OsFeNi6 (C2/m)

The starting structure is that of Ni3Fe (I4/mmm), with half of the Fe replaced by Os in one ordered arrangement.

How was it computed?
We optimised the atoms and lattice with plane-wave PBE, keeping the symmetry. We then ran r2SCAN on the result. For comparison we relaxed it with the machine-learned potential MACE-MPA-0.

Computing times, on virtual CPUs of a shared Intel Xeon (Granite Rapids) server
Method | k-points | One run
PBE | 11×11×6 | 1.8 min on 8 CPUs
r2SCAN | 11×11×6 | 2.8 min on 6 CPUs
MACE-MPA-0 | n/a | under 1 s on 1 CPU
One run is the wall time to compute the 8-atom cell from scratch, at fixed geometry with those k-points, plus any analysis of its bands, orbitals and charges, which differs between methods.

The density of states is a broadened average over interpolated bands, and can be 20% or more from the value at the Fermi level itself. Bulk OsFeNi6 was computed with parallel spins. At its relaxed geometry under PBE, the lower of two antiparallel starts ends within 15 meV per magnetic atom, so the true order is left open.

Where are the atoms?
data_OsFeNi6
_symmetry_space_group_name_H-M 'C2/m'
_symmetry_Int_Tables_number 12
_cell_length_a 8.049
_cell_length_b 3.554
_cell_length_c 7.118
_cell_angle_alpha 90
_cell_angle_beta 116.28
_cell_angle_gamma 90
loop_
_atom_site_label
_atom_site_fract_x
_atom_site_fract_y
_atom_site_fract_z
Fe1 0 0 0.5
Ni1 0.5024 0 0.2512
Ni2 0.2506 0 0.3758
Ni3 0.7514 0 0.1249
Os1 0 0 0

What does the calculation predict?
Property | Method and value
Formation energy (eV/atom) | PBE gives 0.023, MACE-MPA-0 gives 0.021
Spin moment per atom (μB) | PBE gives 0.57, r2SCAN gives 0.93
Volume per atom (Å³) | PBE gives 11.41, MACE-MPA-0 gives 11.55
Bulk modulus (GPa) | MACE-MPA-0 gives 238
Density of states at E_F (states/eV per atom) | PBE gives 1.14, r2SCAN gives 1.09

It has no band gap in PBE, and the states at the Fermi level are mainly Ni d.

What is known of its stability?
At 0 K, MACE-MPA-0 finds no imaginary vibration in a supercell of 32 atoms. In PBE it is unstable against its elements.